Relaxed structures: AgCu2BiF8

A uniaxial stress strained AgCu2BiF8 along [110]. Positive strain is tensile. The atoms and the rest of the lattice relaxed, so that the only stress is the imposed one.

AgCu2BiF8 (I-4), relaxed in r2SCAN (VASP):
{"group": "I-4", "cell": {"a": 5.585, "c": 10.266}, "sites": [["Ag", "2a", 0, 0, 0], ["Bi", "2d", 0, 0.5, 0.75], ["Cu", "2b", 0, 0, 0.5], ["Cu", "2c", 0, 0.5, 0.25], ["F", "8g", 0.1325, 0.2991, 0.5544], ["F", "8g", 0.1549, 0.7905, 0.2004]]}

AgCu2BiF8 (I-4), relaxed in PBEsol (VASP):
{"group": "I-4", "cell": {"a": 5.555, "c": 10.319}, "sites": [["Ag", "2a", 0, 0, 0], ["Bi", "2d", 0, 0.5, 0.75], ["Cu", "2b", 0, 0, 0.5], ["Cu", "2c", 0, 0.5, 0.25], ["F", "8g", 0.1369, 0.2991, 0.5558], ["F", "8g", 0.1551, 0.7909, 0.1986]]}

AgCu2BiF8 (I-4), -1.2% uniaxial strain along [110], relaxed in r2SCAN (VASP):
{"group": "C2", "cell": {"a": 7.804, "b": 10.338, "c": 5.539, "beta": 134.32}, "sites": [["Ag", "2a", 0, 0.0002, 0], ["Bi", "2b", 0, 0.7501, 0.5], ["Cu", "2a", 0, 0.4982, 0], ["Cu", "2b", 0, 0.2525, 0.5], ["F", "4c", 0.1339, 0.556, 0.8332], ["F", "4c", 0.154, 0.1987, 0.362], ["F", "4c", 0.2036, 0.9442, 0.5692], ["F", "4c", 0.2108, 0.8006, 0.0554]]}

AgCu2BiF8 (I-4), -1.2% uniaxial strain along [110], relaxed in PBEsol (VASP):
{"group": "C2", "cell": {"a": 7.761, "b": 10.392, "c": 5.516, "beta": 134.39}, "sites": [["Ag", "2a", 0, 0.0009, 0], ["Bi", "2b", 0, 0.7503, 0.5], ["Cu", "2a", 0, 0.4982, 0], ["Cu", "2b", 0, 0.2537, 0.5], ["F", "4c", 0.138, 0.5569, 0.8374], ["F", "4c", 0.154, 0.1968, 0.3625], ["F", "4c", 0.2034, 0.9424, 0.5647], ["F", "4c", 0.21, 0.8023, 0.0541]]}

AgCu2BiF8 (I-4), -2.4% uniaxial strain along [110], relaxed in r2SCAN (VASP):
{"group": "C2", "cell": {"a": 7.709, "b": 10.424, "c": 5.49, "beta": 133.61}, "sites": [["Ag", "2a", 0, 0.0011, 0], ["Bi", "2b", 0, 0.7495, 0.5], ["Cu", "2a", 0, 0.4945, 0], ["Cu", "2b", 0, 0.2573, 0.5], ["F", "4c", 0.1346, 0.558, 0.8331], ["F", "4c", 0.153, 0.1965, 0.3607], ["F", "4c", 0.2066, 0.9418, 0.5694], ["F", "4c", 0.2126, 0.8025, 0.0558]]}

AgCu2BiF8 (I-4), -2.4% uniaxial strain along [110], relaxed in PBEsol (VASP):
{"group": "C2", "cell": {"a": 7.667, "b": 10.481, "c": 5.474, "beta": 133.76}, "sites": [["Ag", "2a", 0, 0.003, 0], ["Bi", "2b", 0, 0.7498, 0.5], ["Cu", "2a", 0, 0.4946, 0], ["Cu", "2b", 0, 0.2596, 0.5], ["F", "4c", 0.1387, 0.5585, 0.8376], ["F", "4c", 0.1533, 0.1943, 0.3625], ["F", "4c", 0.2066, 0.9394, 0.5645], ["F", "4c", 0.2117, 0.8043, 0.0537]]}

AgCu2BiF8 (I-4), -3.6% uniaxial strain along [110], relaxed in r2SCAN (VASP) (doubtful):
{"group": "C2", "cell": {"a": 7.615, "b": 10.552, "c": 5.437, "beta": 132.93}, "sites": [["Ag", "2a", 0, 0.0035, 0], ["Bi", "2b", 0, 0.7478, 0.5], ["Cu", "2a", 0, 0.4891, 0], ["Cu", "2b", 0, 0.2655, 0.5], ["F", "4c", 0.1355, 0.5611, 0.8354], ["F", "4c", 0.1532, 0.1926, 0.3639], ["F", "4c", 0.2109, 0.937, 0.5678], ["F", "4c", 0.2159, 0.8063, 0.0551]]}

AgCu2BiF8 (I-4), -3.6% uniaxial strain along [110], relaxed in PBEsol (VASP):
{"group": "C2", "cell": {"a": 7.573, "b": 10.616, "c": 5.422, "beta": 133.1}, "sites": [["Ag", "2a", 0, 0.0067, 0], ["Bi", "2b", 0, 0.7478, 0.5], ["Cu", "2a", 0, 0.488, 0], ["Cu", "2b", 0, 0.2696, 0.5], ["F", "4c", 0.1393, 0.5618, 0.8403], ["F", "4c", 0.1544, 0.1898, 0.369], ["F", "4c", 0.2116, 0.9336, 0.5617], ["F", "4c", 0.2158, 0.8088, 0.0519]]}

AgCu2BiF8 (I-4), -3.6% uniaxial strain along [110], other dimensions held, relaxed in r2SCAN (VASP):
{"group": "C2", "cell": {"a": 7.614, "b": 10.263, "c": 5.486, "beta": 133.95}, "sites": [["Ag", "2a", 0, 0.0015, 0], ["Bi", "2b", 0, 0.7507, 0.5], ["Cu", "2a", 0, 0.4986, 0], ["Cu", "2b", 0, 0.2603, 0.5], ["F", "4c", 0.1341, 0.5538, 0.8289], ["F", "4c", 0.1469, 0.197, 0.3518], ["F", "4c", 0.2038, 0.9438, 0.566], ["F", "4c", 0.206, 0.7998, 0.0531]]}

AgCu2BiF8 (I-4), -3.6% uniaxial strain along [110], other dimensions held, relaxed in PBEsol (VASP):
{"group": "C2", "cell": {"a": 7.573, "b": 10.319, "c": 5.456, "beta": 133.95}, "sites": [["Ag", "2a", 0, 0.0039, 0], ["Bi", "2b", 0, 0.7501, 0.5], ["Cu", "2a", 0, 0.4962, 0], ["Cu", "2b", 0, 0.2645, 0.5], ["F", "4c", 0.1379, 0.5546, 0.8332], ["F", "4c", 0.1476, 0.1945, 0.3546], ["F", "4c", 0.2043, 0.941, 0.5611], ["F", "4c", 0.2058, 0.8025, 0.0511]]}
